Relaxed structures: TaNb

In TaNb, every Ta atom was replaced by V, Zr or Hf. Each began in the structure of TaNb, and the atoms and the lattice relaxed within its symmetry.

TaNb (P21/m), relaxed in PBE (VASP):
{"group": "P2_1/m", "cell": {"a": 2.871, "b": 4.677, "c": 5.507, "beta": 100.25}, "sites": [["Nb", "2e", 0.3858, 0.25, 0.1244], ["Ta", "2e", 0.1392, 0.75, 0.3759]]}

TaNb (P21/m), relaxed in vdW-DF (SIESTA):
{"group": "P2_1/m", "cell": {"a": 2.898, "b": 4.723, "c": 5.553, "beta": 100.2}, "sites": [["Nb", "2e", 0.3847, 0.25, 0.1248], ["Ta", "2e", 0.1379, 0.75, 0.3763]]}

VNb (P21/m), relaxed in PBE (VASP):
{"group": "P2_1/m", "cell": {"a": 2.776, "b": 4.443, "c": 5.23, "beta": 100.34}, "sites": [["Nb", "2e", 0.3796, 0.25, 0.1362], ["V", "2e", 0.1257, 0.75, 0.3818]]}

VNb (P21/m), relaxed in vdW-DF (SIESTA):
{"group": "P2_1/m", "cell": {"a": 2.812, "b": 4.472, "c": 5.308, "beta": 99.86}, "sites": [["Nb", "2e", 0.3793, 0.25, 0.1362], ["V", "2e", 0.1256, 0.75, 0.382]]}

ZrNb (P21/m), relaxed in PBEsol (Quantum ESPRESSO):
{"group": "P2_1/m", "cell": {"a": 3.021, "b": 4.602, "c": 5.773, "beta": 101.58}, "sites": [["Nb", "2e", 0.4068, 0.25, 0.1107], ["Zr", "2e", 0.1589, 0.75, 0.3645]]}

ZrNb (P21/m), relaxed in PBE (VASP):
{"group": "P2_1/m", "cell": {"a": 3.056, "b": 4.673, "c": 5.852, "beta": 102.14}, "sites": [["Nb", "2e", 0.4119, 0.25, 0.1108], ["Zr", "2e", 0.1585, 0.75, 0.3624]]}

ZrNb (P21/m), relaxed in vdW-DF (SIESTA):
{"group": "P2_1/m", "cell": {"a": 3.089, "b": 4.754, "c": 5.877, "beta": 101.93}, "sites": [["Nb", "2e", 0.4116, 0.25, 0.1119], ["Zr", "2e", 0.1589, 0.75, 0.3631]]}

HfNb (P21/m), relaxed in PBE (VASP):
{"group": "P2_1/m", "cell": {"a": 3.027, "b": 4.691, "c": 5.82, "beta": 103.05}, "sites": [["Hf", "2e", 0.1626, 0.75, 0.3625], ["Nb", "2e", 0.4262, 0.25, 0.1145]]}

HfNb (P21/m), relaxed in vdW-DF (SIESTA):
{"group": "P2_1/m", "cell": {"a": 3.06, "b": 4.748, "c": 5.853, "beta": 102.66}, "sites": [["Hf", "2e", 0.1656, 0.75, 0.3642], ["Nb", "2e", 0.4238, 0.25, 0.1142]]}

HfNb (P21/m), held on the lattice of TaNb, relaxed in PBEsol (Quantum ESPRESSO):
{"group": "P2_1/m", "cell": {"a": 2.838, "b": 4.621, "c": 5.453, "beta": 100.12}, "sites": [["Hf", "2e", 0.1628, 0.75, 0.3695], ["Nb", "2e", 0.4102, 0.25, 0.1169]]}

HfNb (P21/m), held on the lattice of TaNb, relaxed in PBE (VASP):
{"group": "P2_1/m", "cell": {"a": 2.873, "b": 4.676, "c": 5.505, "beta": 100.29}, "sites": [["Hf", "2e", 0.163, 0.75, 0.3684], ["Nb", "2e", 0.4133, 0.25, 0.1167]]}

HfNb (P21/m), held on the lattice of TaNb, relaxed in vdW-DF (SIESTA):
{"group": "P2_1/m", "cell": {"a": 2.897, "b": 4.723, "c": 5.554, "beta": 100.18}, "sites": [["Hf", "2e", 0.1641, 0.75, 0.3693], ["Nb", "2e", 0.4115, 0.25, 0.1166]]}
